Relaxed structures: Ni2InSn

One point defect at a time was put into Ni2InSn: Sn vacancy (site 1 of 3); Ni-on-Sn antisite (site 2 of 3); Sn vacancy (site 3 of 3). The perfect cell has 24 atoms. Its lattice was held, and the atoms relaxed.

A neutral Sn vacancy (site 1 of 3) in Ni2InSn (Pmm2), 24-atom cell, relaxed in r2SCAN:
23
Lattice="-4.369 5.1915 0 -4.369 -5.1915 0 -4.369 0 8.985" pbc="T T T"
Ni -4.369 0 0.022
In -6.588 0 1.524
In -2.15 0 1.524
Ni -4.369 -3.841 2.215
Ni -4.369 -1.29 2.245
Ni -4.369 1.29 2.245
Ni -4.369 3.841 2.215
Sn -6.553 -2.596 3.044
Sn -6.553 2.596 3.044
Ni -4.369 -2.558 4.489
Sn -4.369 0 4.504
Ni -4.369 2.558 4.489
In -6.553 -2.596 5.982
In -6.553 2.596 5.982
Ni -4.369 -1.289 6.74
Ni -4.369 1.289 6.74
Ni -8.738 -1.325 6.762
Ni -8.738 1.325 6.762
In -10.894 0 7.446
In -6.582 0 7.446
Sn -8.738 -2.592 8.966
Ni -4.369 0 8.963
Sn -8.738 2.592 8.966

A neutral Sn vacancy (site 1 of 3) in Ni2InSn (Pmm2), 24-atom cell, relaxed in PBEsol:
23
Lattice="-4.343 5.1692 0 -4.343 -5.1692 0 -4.343 0 8.9493" pbc="T T T"
Ni -4.343 0 0.017
In -6.544 0 1.512
In -2.142 0 1.512
Ni -4.343 -3.837 2.218
Ni -4.343 -1.287 2.236
Ni -4.343 1.287 2.236
Ni -4.343 3.837 2.218
Sn -6.515 -2.585 3.028
Sn -6.515 2.585 3.028
Ni -4.343 -2.561 4.473
Sn -4.343 0 4.485
Ni -4.343 2.561 4.473
In -6.515 -2.585 5.962
In -6.515 2.585 5.962
Ni -8.686 -1.31 6.725
Ni -4.343 -1.286 6.712
Ni -8.686 1.31 6.725
Ni -4.343 1.286 6.712
In -10.834 0 7.42
In -6.539 0 7.42
Sn -8.686 -2.581 8.932
Ni -4.343 0 8.93
Sn -8.686 2.581 8.932

A neutral Ni-on-Sn antisite (site 2 of 3) in Ni2InSn (Pmm2), 24-atom cell, spin-polarized, relaxed in r2SCAN:
24
Lattice="-4.369 5.1915 0 -4.369 -5.1915 0 -4.369 0 8.985" pbc="T T T"
In -6.553 0 1.457
In -2.184 0 1.457
Ni -4.369 1.315 2.211
Ni -4.369 3.876 2.211
Ni -4.369 -1.299 2.255
Ni -8.738 1.299 2.255
Sn -6.566 -2.596 2.967
Sn -6.541 2.596 2.967
Ni -4.369 -2.596 4.482
Sn -8.738 0.003 4.517
Sn -4.369 -0.003 4.517
Ni -4.369 2.596 4.48
In -6.543 -2.596 6.028
In -6.564 2.596 6.028
Ni -8.738 -1.294 6.738
Ni -4.369 1.294 6.738
Ni -8.738 1.316 6.792
Ni -8.738 3.875 6.792
In -10.922 0 7.504
In -6.553 0 7.504
Sn -8.738 -2.596 8.971
Ni -8.738 0.081 8.984
Ni -8.738 2.596 8.975
Ni -8.738 5.111 8.984

A neutral Ni-on-Sn antisite (site 2 of 3) in Ni2InSn (Pmm2), 24-atom cell, spin-polarized, relaxed in PBEsol:
24
Lattice="-4.343 5.1692 0 -4.343 -5.1692 0 -4.343 0 8.9493" pbc="T T T"
In -6.515 0 1.449
In -2.172 0 1.449
Ni -4.343 -1.288 2.242
Ni -8.686 1.288 2.242
Ni -4.343 1.323 2.188
Ni -4.343 3.846 2.188
Sn -6.521 -2.585 2.952
Sn -6.509 2.585 2.952
Ni -4.343 -2.585 4.476
Sn -8.686 0.003 4.496
Sn -4.343 -0.003 4.496
Ni -4.343 2.585 4.456
In -6.511 -2.585 6.009
In -6.518 2.585 6.009
Ni -8.686 -1.282 6.715
Ni -4.343 1.282 6.715
Ni -8.686 1.328 6.778
Ni -8.686 3.841 6.778
In -10.858 0 7.474
In -6.515 0 7.474
Sn -8.686 -2.585 8.937
Ni -8.686 0.069 8.946
Ni -8.686 2.585 8.942
Ni -8.686 5.1 8.946

A neutral Sn vacancy (site 3 of 3) in Ni2InSn (Pmm2), 24-atom cell, relaxed in r2SCAN:
{"group": "Fmm2", "cell": {"a": 8.738, "b": 10.383, "c": 17.97}, "sites": [["In", "4a", 0, 0, 0.1632], ["In", "4a", 0, 0, 0.6829], ["In", "8c", 0, 0.2179, 0.9088], ["In", "8c", 0, 0.2448, 0.5813], ["Ni", "8b", 0.25, 0.25, 0.4986], ["Ni", "8d", 0.2388, 0, 0.2512], ["Ni", "16e", 0.2344, 0.1261, 0.3753], ["Ni", "16e", 0.248, 0.1246, 0.6256], ["Sn", "4a", 0, 0, 0.3354], ["Sn", "8b", 0.25, 0.25, 0.251], ["Sn", "8d", 0.2492, 0, 0.9994]]}

A neutral Sn vacancy (site 3 of 3) in Ni2InSn (Pmm2), 24-atom cell, relaxed in PBEsol:
{"group": "Fmm2", "cell": {"a": 8.686, "b": 10.338, "c": 17.899}, "sites": [["In", "4a", 0, 0, 0.1632], ["In", "4a", 0, 0, 0.683], ["In", "8c", 0, 0.2175, 0.9087], ["In", "8c", 0, 0.2449, 0.5812], ["Ni", "8b", 0.25, 0.25, 0.4986], ["Ni", "8d", 0.2391, 0, 0.2513], ["Ni", "16e", 0.2346, 0.126, 0.3754], ["Ni", "16e", 0.2479, 0.1246, 0.6256], ["Sn", "4a", 0, 0, 0.3354], ["Sn", "8b", 0.25, 0.25, 0.2509], ["Sn", "8d", 0.2491, 0, 0.9995]]}
